Relaxed structures: Fe3Sn2Pb

In Fe3Sn2Pb, every Sn atom was replaced by Al, Si, Ge or Sb. Each began in the structure of Fe3Sn2Pb, and the atoms and the lattice relaxed within its symmetry.

Fe3Sn2Pb (P-6m2), spin-polarized, relaxed in PBEsol (our DFT code):
{"group": "P-6m2", "cell": {"a": 5.257, "c": 4.468}, "sites": [["Fe", "3j", 0.3441, 0.1721, 0], ["Pb", "1b", 0, 0, 0.5], ["Sn", "1c", "1/3", "2/3", 0], ["Sn", "1f", "2/3", "1/3", 0.5]]}

Fe3Sn2Pb (P-6m2), spin-polarized, relaxed in BEEF-vdW (VASP):
{"group": "P-6m2", "cell": {"a": 5.401, "c": 4.632}, "sites": [["Fe", "3j", 0.0158, 0.5079, 0], ["Pb", "1f", "2/3", "1/3", 0.5], ["Sn", "1a", 0, 0, 0], ["Sn", "1d", "1/3", "2/3", 0.5]]}

Fe3Sn2Pb (P-6m2), spin-polarized, relaxed in r2SCAN+rVV10 (our DFT code):
{"group": "P-6m2", "cell": {"a": 5.335, "c": 4.59}, "sites": [["Fe", "3j", 0.0115, 0.5057, 0], ["Pb", "1f", "2/3", "1/3", 0.5], ["Sn", "1a", 0, 0, 0], ["Sn", "1d", "1/3", "2/3", 0.5]]}

Fe3Sn2Pb (P-6m2), spin-polarized, relaxed in HSE06 (our DFT code):
{"group": "P-6m2", "cell": {"a": 5.45, "c": 4.689}, "sites": [["Fe", "3j", 0.0087, 0.5044, 0], ["Pb", "1f", "2/3", "1/3", 0.5], ["Sn", "1a", 0, 0, 0], ["Sn", "1d", "1/3", "2/3", 0.5]]}

Fe3Al2Pb (P-6m2), spin-polarized, relaxed in PBEsol (our DFT code):
{"group": "P-6m2", "cell": {"a": 5.035, "c": 4.33}, "sites": [["Al", "1c", "1/3", "2/3", 0], ["Al", "1f", "2/3", "1/3", 0.5], ["Fe", "3j", 0.3519, 0.1759, 0], ["Pb", "1b", 0, 0, 0.5]]}

Fe3Al2Pb (P-6m2), spin-polarized, relaxed in BEEF-vdW (VASP):
{"group": "P-6m2", "cell": {"a": 5.116, "c": 4.423}, "sites": [["Al", "1a", 0, 0, 0], ["Al", "1d", "1/3", "2/3", 0.5], ["Fe", "3j", 0.0191, 0.5096, 0], ["Pb", "1f", "2/3", "1/3", 0.5]]}

Fe3Al2Pb (P-6m2), spin-polarized, relaxed in r2SCAN+rVV10 (our DFT code):
{"group": "P-6m2", "cell": {"a": 5.061, "c": 4.404}, "sites": [["Al", "1a", 0, 0, 0], ["Al", "1d", "1/3", "2/3", 0.5], ["Fe", "3j", 0.0146, 0.5073, 0], ["Pb", "1f", "2/3", "1/3", 0.5]]}

Fe3Al2Pb (P-6m2), spin-polarized, relaxed in HSE06 (our DFT code):
{"group": "P-6m2", "cell": {"a": 5.178, "c": 4.496}, "sites": [["Al", "1a", 0, 0, 0], ["Al", "1d", "1/3", "2/3", 0.5], ["Fe", "3j", 0.0123, 0.5062, 0], ["Pb", "1f", "2/3", "1/3", 0.5]]}

Fe3PbSi2 (P-6m2), spin-polarized, relaxed in PBEsol (our DFT code):
{"group": "P-6m2", "cell": {"a": 4.915, "c": 4.232}, "sites": [["Fe", "3j", 0.3499, 0.175, 0], ["Pb", "1b", 0, 0, 0.5], ["Si", "1c", "1/3", "2/3", 0], ["Si", "1f", "2/3", "1/3", 0.5]]}

Fe3PbSi2 (P-6m2), spin-polarized, relaxed in BEEF-vdW (VASP):
{"group": "P-6m2", "cell": {"a": 4.987, "c": 4.346}, "sites": [["Fe", "3j", 0.0173, 0.5087, 0], ["Pb", "1f", "2/3", "1/3", 0.5], ["Si", "1a", 0, 0, 0], ["Si", "1d", "1/3", "2/3", 0.5]]}

Fe3PbSi2 (P-6m2), spin-polarized, relaxed in r2SCAN+rVV10 (our DFT code):
{"group": "P-6m2", "cell": {"a": 5.009, "c": 4.335}, "sites": [["Fe", "3j", 0.0189, 0.5095, 0], ["Pb", "1f", "2/3", "1/3", 0.5], ["Si", "1a", 0, 0, 0], ["Si", "1d", "1/3", "2/3", 0.5]]}

Fe3PbSi2 (P-6m2), spin-polarized, relaxed in HSE06 (our DFT code):
{"group": "P-6m2", "cell": {"a": 5.093, "c": 4.439}, "sites": [["Fe", "3j", 0.0146, 0.5073, 0], ["Pb", "1f", "2/3", "1/3", 0.5], ["Si", "1a", 0, 0, 0], ["Si", "1d", "1/3", "2/3", 0.5]]}

Fe3PbGe2 (P-6m2), spin-polarized, relaxed in PBEsol (our DFT code):
{"group": "P-6m2", "cell": {"a": 4.991, "c": 4.324}, "sites": [["Fe", "3j", 0.0143, 0.5072, 0], ["Ge", "1a", 0, 0, 0], ["Ge", "1d", "1/3", "2/3", 0.5], ["Pb", "1f", "2/3", "1/3", 0.5]]}

Fe3PbGe2 (P-6m2), spin-polarized, relaxed in BEEF-vdW (VASP):
{"group": "P-6m2", "cell": {"a": 5.146, "c": 4.483}, "sites": [["Fe", "3j", 0.0177, 0.5089, 0], ["Ge", "1a", 0, 0, 0], ["Ge", "1d", "1/3", "2/3", 0.5], ["Pb", "1f", "2/3", "1/3", 0.5]]}

Fe3PbGe2 (P-6m2), spin-polarized, relaxed in r2SCAN+rVV10 (our DFT code):
{"group": "P-6m2", "cell": {"a": 5.092, "c": 4.439}, "sites": [["Fe", "3j", 0.0151, 0.5075, 0], ["Ge", "1a", 0, 0, 0], ["Ge", "1d", "1/3", "2/3", 0.5], ["Pb", "1f", "2/3", "1/3", 0.5]]}

Fe3PbGe2 (P-6m2), spin-polarized, relaxed in HSE06 (our DFT code):
{"group": "P-6m2", "cell": {"a": 5.201, "c": 4.549}, "sites": [["Fe", "3j", 0.0114, 0.5057, 0], ["Ge", "1a", 0, 0, 0], ["Ge", "1d", "1/3", "2/3", 0.5], ["Pb", "1f", "2/3", "1/3", 0.5]]}

Fe3PbSb2 (P-6m2), spin-polarized, relaxed in PBEsol (our DFT code):
{"group": "P-6m2", "cell": {"a": 5.311, "c": 4.454}, "sites": [["Fe", "3j", 0.3429, 0.1715, 0], ["Pb", "1b", 0, 0, 0.5], ["Sb", "1c", "1/3", "2/3", 0], ["Sb", "1f", "2/3", "1/3", 0.5]]}

Fe3PbSb2 (P-6m2), spin-polarized, relaxed in BEEF-vdW (VASP):
{"group": "P-6m2", "cell": {"a": 5.437, "c": 4.643}, "sites": [["Fe", "3j", 0.0127, 0.5063, 0], ["Pb", "1f", "2/3", "1/3", 0.5], ["Sb", "1a", 0, 0, 0], ["Sb", "1d", "1/3", "2/3", 0.5]]}

Fe3PbSb2 (P-6m2), spin-polarized, relaxed in r2SCAN+rVV10 (our DFT code):
{"group": "P-6m2", "cell": {"a": 5.388, "c": 4.637}, "sites": [["Fe", "3j", 0.0116, 0.5058, 0], ["Pb", "1f", "2/3", "1/3", 0.5], ["Sb", "1a", 0, 0, 0], ["Sb", "1d", "1/3", "2/3", 0.5]]}

Fe3PbSb2 (P-6m2), spin-polarized, relaxed in HSE06 (our DFT code):
{"group": "P-6m2", "cell": {"a": 5.481, "c": 4.77}, "sites": [["Fe", "3j", 0.0065, 0.5033, 0], ["Pb", "1f", "2/3", "1/3", 0.5], ["Sb", "1a", 0, 0, 0], ["Sb", "1d", "1/3", "2/3", 0.5]]}

Fe3PbGe2 (P-6m2), held on the lattice of Fe3Sn2Pb, spin-polarized, relaxed in r2SCAN (our DFT code):
{"group": "P-6m2", "cell": {"a": 5.358, "c": 4.622}, "sites": [["Fe", "3j", 0.0188, 0.5094, 0], ["Ge", "1a", 0, 0, 0], ["Ge", "1d", "1/3", "2/3", 0.5], ["Pb", "1f", "2/3", "1/3", 0.5]]}

Fe3PbGe2 (P-6m2), held on the lattice of Fe3Sn2Pb, spin-polarized, relaxed in PBEsol (our DFT code):
{"group": "P-6m2", "cell": {"a": 5.257, "c": 4.468}, "sites": [["Fe", "3j", 0.0243, 0.5121, 0], ["Ge", "1a", 0, 0, 0], ["Ge", "1d", "1/3", "2/3", 0.5], ["Pb", "1f", "2/3", "1/3", 0.5]]}

Fe3PbGe2 (P-6m2), held on the lattice of Fe3Sn2Pb, spin-polarized, relaxed in BEEF-vdW (VASP):
{"group": "P-6m2", "cell": {"a": 5.4, "c": 4.632}, "sites": [["Fe", "3j", 0.0261, 0.513, 0], ["Ge", "1a", 0, 0, 0], ["Ge", "1d", "1/3", "2/3", 0.5], ["Pb", "1f", "2/3", "1/3", 0.5]]}

Fe3PbGe2 (P-6m2), held on the lattice of Fe3Sn2Pb, spin-polarized, relaxed in r2SCAN+rVV10 (our DFT code):
{"group": "P-6m2", "cell": {"a": 5.335, "c": 4.59}, "sites": [["Fe", "3j", 0.0187, 0.5094, 0], ["Ge", "1a", 0, 0, 0], ["Ge", "1d", "1/3", "2/3", 0.5], ["Pb", "1f", "2/3", "1/3", 0.5]]}

Fe3PbGe2 (P-6m2), held on the lattice of Fe3Sn2Pb, spin-polarized, relaxed in HSE06 (our DFT code):
{"group": "P-6m2", "cell": {"a": 5.45, "c": 4.689}, "sites": [["Fe", "3j", 0.0155, 0.5077, 0], ["Ge", "1a", 0, 0, 0], ["Ge", "1d", "1/3", "2/3", 0.5], ["Pb", "1f", "2/3", "1/3", 0.5]]}
